Crystal record: Ti2Pt2InBi (I-42d)

The starting structure is a calculated one from the Open Quantum Materials Database.

We optimised the atoms and lattice with plane-wave r2SCAN in our DFT code, keeping the symmetry. We then ran the hybrid HSE06 (our DFT code) and r2SCAN+SOC (our DFT code) on the result. For comparison we relaxed it with PBEsol (our DFT code).

Computing times, on virtual CPUs of a shared Intel Xeon server
Method | k-points | One run
r2SCAN (our DFT code) | 5×5×5 | 87 s on 2 CPUs
r2SCAN (VASP) | 5×5×5 | not given
PBEsol (our DFT code) | 5×5×5 | 94 s on 1 CPU
r2SCAN+SOC (our DFT code) | 5×5×5 | 7.7 min on 2 CPUs
rMS-RPBEl (VASP) | 5×5×5 | not given
HSE06 (our DFT code) | 3×3×3 | 2.7 min on 2 CPUs
HISS (our DFT code) | 3×3×3 | 2.9 min on 2 CPUs
One run is the wall time to compute the 12-atom cell from scratch, at fixed geometry with those k-points, plus any analysis of its bands, orbitals and charges, which differs between methods.

Band gap (eV): r2SCAN gives 0.87, HSE06 gives 1.17, PBEsol gives 0.69, r2SCAN+SOC gives 0.78
Formation energy (eV/atom): r2SCAN gives −0.734, PBEsol gives −0.620
Volume per atom (Å³): r2SCAN gives 20.50, PBEsol gives 20.15
Bulk modulus (GPa): PBEsol gives 136
Harmonic-mean hole mass (m_e): r2SCAN gives 0.71, PBEsol gives 0.74, r2SCAN+SOC gives 0.72
Shear modulus (GPa): PBEsol gives 48
Debye temperature from elasticity (K): PBEsol gives 256
Highest TO phonon at Γ (cm⁻¹): PBEsol gives 250

In r2SCAN the gap is direct; the valence edge is mainly Ti d; the conduction edge is mainly Ti d.

At 0 K, PBEsol finds no imaginary vibration at the zone centre.

The crystal is tetragonal, I-42d (No. 122), with a = 6.258 Å, c = 12.562 Å. Its sites are Ti 8c (0, 0, 0.2436); In 4a (0, 0, 0); Pt 8d (1/4, 0.256, 0.3750); Bi 4b (0, 0, 1/2).